Relaxed structures: SrPdGe3

One point defect at a time was put into SrPdGe3: Sr vacancy; Xe interstitial. The perfect cell has 25 atoms. Its lattice was held, and the atoms relaxed.

SrPdGe3 (I4mm), relaxed in r2SCAN:
{"group": "I4mm", "cell": {"a": 4.497, "c": 10.222}, "sites": [["Ge", "2a", 0, 0, 0.3993], ["Ge", "4b", 0, 0.5, 0.255], ["Pd", "2a", 0, 0, 0.6445], ["Sr", "2a", 0, 0, 0.001]]}

A neutral Sr vacancy in SrPdGe3 (I4mm), 25-atom cell, relaxed in r2SCAN:
{"group": "I4", "cell": {"a": 10.056, "c": 10.222}, "sites": [["Ge", "2a", 0, 0, 0.3942], ["Ge", "4b", 0, 0.5, 0.2575], ["Ge", "8c", 0.0965, 0.1962, 0.7602], ["Ge", "8c", 0.0979, 0.1988, 0.2471], ["Ge", "8c", 0.0999, 0.7059, 0.9026], ["Pd", "2a", 0, 0, 0.6394], ["Pd", "8c", 0.1036, 0.6961, 0.1457], ["Sr", "8c", 0.0999, 0.7004, 0.5006]]}

A neutral Sr vacancy in SrPdGe3 (I4mm), 25-atom cell, relaxed in PBEsol:
{"group": "I4", "cell": {"a": 9.979, "c": 10.154}, "sites": [["Ge", "2a", 0, 0, 0.3949], ["Ge", "4b", 0, 0.5, 0.2581], ["Ge", "8c", 0.0966, 0.1964, 0.7598], ["Ge", "8c", 0.0985, 0.1997, 0.2471], ["Ge", "8c", 0.1004, 0.7054, 0.9037], ["Pd", "2a", 0, 0, 0.6385], ["Pd", "8c", 0.1036, 0.6956, 0.1453], ["Sr", "8c", 0.0997, 0.7005, 0.5002]]}

A neutral Xe interstitial in SrPdGe3 (I4mm), 25-atom cell, relaxed in r2SCAN:
26
Lattice="-2.2487 6.7461 5.1112 -6.7461 -2.2487 5.1112 6.7461 2.2487 5.1112" pbc="T T T"
Ge -2.235 0.073 2.409
Ge -0.056 2.252 3.213
Sr -2.243 6.148 4.939
Sr 2.372 2.197 5.065
Sr -2.417 2.306 5.089
Ge 0.016 0.01 6.079
Ge -0.032 4.494 6.08
Ge -3.922 0.004 6.214
Ge -4.513 4.498 6.153
Ge 3.914 4.484 6.205
Ge -0.01 2.251 7.432
Ge -4.534 2.169 7.523
Ge -0.031 6.91 7.479
Ge -2.252 4.436 7.591
Ge -1.924 -0.001 7.676
Ge 1.916 4.5 7.672
Pd -2.327 2.231 8.677
Pd -6.719 2.305 8.686
Pd 2.308 2.268 8.676
Pd -2.291 6.693 8.682
Pd 2.24 6.745 8.67
Sr -4.504 4.496 10.037
Sr -0.032 5.094 10.045
Xe 0.003 2.249 10.669
Ge -2.237 4.327 12.591
Ge -0.021 6.808 12.701

A neutral Xe interstitial in SrPdGe3 (I4mm), 25-atom cell, relaxed in PBEsol:
26
Lattice="-2.2313 6.694 5.0768 -6.694 -2.2313 5.0768 6.694 2.2313 5.0768" pbc="T T T"
Ge -2.22 0.065 2.389
Ge -0.055 2.234 3.184
Sr -2.226 6.11 4.916
Sr 2.338 2.18 5.044
Sr -2.381 2.29 5.066
Ge 0.002 0.012 6.023
Ge -0.019 4.457 6.026
Ge -3.912 0.003 6.139
Ge 3.907 4.45 6.132
Ge -0.01 2.234 7.405
Ge -0.032 6.837 7.423
Ge -4.497 2.158 7.468
Ge -2.232 4.395 7.532
Ge -1.932 0.002 7.636
Ge 1.924 4.462 7.631
Pd -2.306 2.215 8.644
Pd 2.288 2.249 8.643
Pd -6.673 2.304 8.624
Pd -2.269 6.624 8.62
Pd 2.222 6.693 8.619
Sr -4.469 4.46 9.979
Sr -0.033 5.046 9.985
Xe 0.005 2.232 10.606
Ge 2.215 6.693 11.168
Ge -2.22 4.318 12.5
Ge -0.025 6.762 12.608
